Fe4Co3 (R-3m)

The starting structure is that of Fe (Fm-3m), with 3/7 of the Fe replaced by Co in one ordered arrangement.

We optimised the atoms and lattice with plane-wave PBE in our DFT code, keeping the symmetry. We then ran PW91 (VASP) on the result. For comparison we relaxed it with the machine-learned potential MACE-MPA-0.

Computing times, on virtual CPUs of a shared Intel Xeon (Granite Rapids) server
Method | k-points | One run
PBE (our DFT code) | 18×18×18 | 90 s on 16 CPUs
PW91 (VASP) | 18×18×18 | not given
MACE-MPA-0 | n/a | under 1 s on 1 CPU
One run is the wall time to compute the 7-atom cell from scratch, at fixed geometry with those k-points, plus any analysis of its bands, orbitals and charges, which differs between methods.

A machine-learned potential finds that this structure, once disturbed, distorts and gains at least 77 meV per atom. The density of states is a broadened average over interpolated bands, and can be 20% or more from the value at the Fermi level itself. Bulk Fe4Co3 was computed with parallel spins. At its relaxed geometry under PBE, the lower of two antiparallel starts ends within 15 meV per magnetic atom, so the true order is left open.

The crystal is trigonal (R-3m). Its primitive cell in JSON:
{"lattice_angstrom": [[-2.5347, 0.0, 0.0], [1.2673, -2.1951, 0.0], [1.2673, 0.7317, 14.4635]], "species": ["Fe", "Fe", "Fe", "Fe", "Co", "Co", "Co"], "fractional": [[0.8585, 0.9292, 0.7877], [0.4271, 0.2135, 0.6406], [0.5729, 0.7865, 0.3594], [0.1415, 0.0708, 0.2123], [0.0, 0.5, 0.5], [0.7124, 0.3562, 0.0686], [0.2876, 0.6438, 0.9314]]}

At 0 K, MACE-MPA-0 finds it unstable against strain. In PBE it is unstable against its elements.

Property | Method and value
Formation energy (eV/atom) | PBE gives 0.079, MACE-MPA-0 gives 0.078
Spin moment per atom (μB) | PBE gives 2.16, PW91 gives 2.13
Volume per atom (Å³) | PBE gives 11.50, MACE-MPA-0 gives 11.74
Density of states at E_F (states/eV per atom) | PBE gives 1.12, PW91 gives 1.24

It has no band gap in PBE, and the states at the Fermi level are mainly Fe d and Co d.